Crystal record: Sc2SSe2 (R-3m)

This crystal was derived from Bi2SSe2 (R-3m) by replacing Bi by Sc.

Method
The geometry is from HSE06+D3 (VASP, 450 eV cutoff) under symmetry constraints. Values from r2SCAN+D3(BJ) (our DFT code) and the machine-learned potential PET-OMAD-S+D3(BJ) follow a separate relaxation.

Computing times, on virtual CPUs of a shared AMD EPYC server
Method | k-points | One run
HSE06+D3 (VASP) | 4×4×4 | not given
r2SCAN+D3(BJ) (our DFT code) | 7×7×7 | 24 s on 1 CPU
r2SCAN (VASP) | 7×7×7 | not given
DD-RSH-CAM (our DFT code) | 4×4×4 | 45 s on 1 CPU
PET-OMAD-S+D3(BJ) | n/a | under 1 s on 1 CPU
One run is the wall time to compute the 5-atom cell from scratch, at fixed geometry with those k-points, plus any analysis of its bands, orbitals and charges, which differs between methods. One run of DD-RSH-CAM (our DFT code) leaves out the run for its permittivity. Semilocal runs correct the energies, forces and stresses of HSE06+D3 (VASP) for a coarse k-mesh, and a single run's time leaves them out.

The formation energy's elemental references include the S8 molecule. HSE06+D3 (VASP): In tests on layered crystals, this functional mostly had a layer's own lattice within 1%, but put the layers 2 to 3% too far apart. The HSE06+D3 k-mesh is coarse, which can put its gap about 0.05 eV off.

Structure
The crystal is trigonal (R-3m). Its primitive cell in fractional coordinates:
a, b, c = 3.787, 3.787, 9.615 Å; α, β, γ = 101.36°, 101.36°, 60°
S 0 0 0
Se 0.225 0.225 0.6749
Se 0.775 0.775 0.3251
Sc 0.3927 0.3927 0.178
Sc 0.6073 0.6073 0.822

Sc has 3 S at 2.75 and 3 Se at 2.58 Å.

Properties
Property | Method and value
Band gap (eV) | HSE06+D3 gives 1.98, r2SCAN+D3(BJ) gives 1.36
Formation energy (eV/atom) | r2SCAN+D3(BJ) gives −2.027, PET-OMAD-S+D3(BJ) gives −1.806
Volume per atom (Å³) | HSE06+D3 gives 23.26, r2SCAN+D3(BJ) gives 22.76, PET-OMAD-S+D3(BJ) gives 20.63
Bulk modulus (GPa) | PET-OMAD-S+D3(BJ) gives 50
Harmonic-mean electron mass (m_e) | r2SCAN+D3(BJ) gives 0.583
Harmonic-mean hole mass (m_e) | r2SCAN+D3(BJ) gives 0.73

In HSE06+D3 the gap is indirect; the conduction edge is mainly Sc d. Local-orbital LDA in the program CP2K disagrees on the band gap, giving 0.67 eV.

Stability
At 0 K, HSE06+D3 finds no imaginary vibration at the zone centre.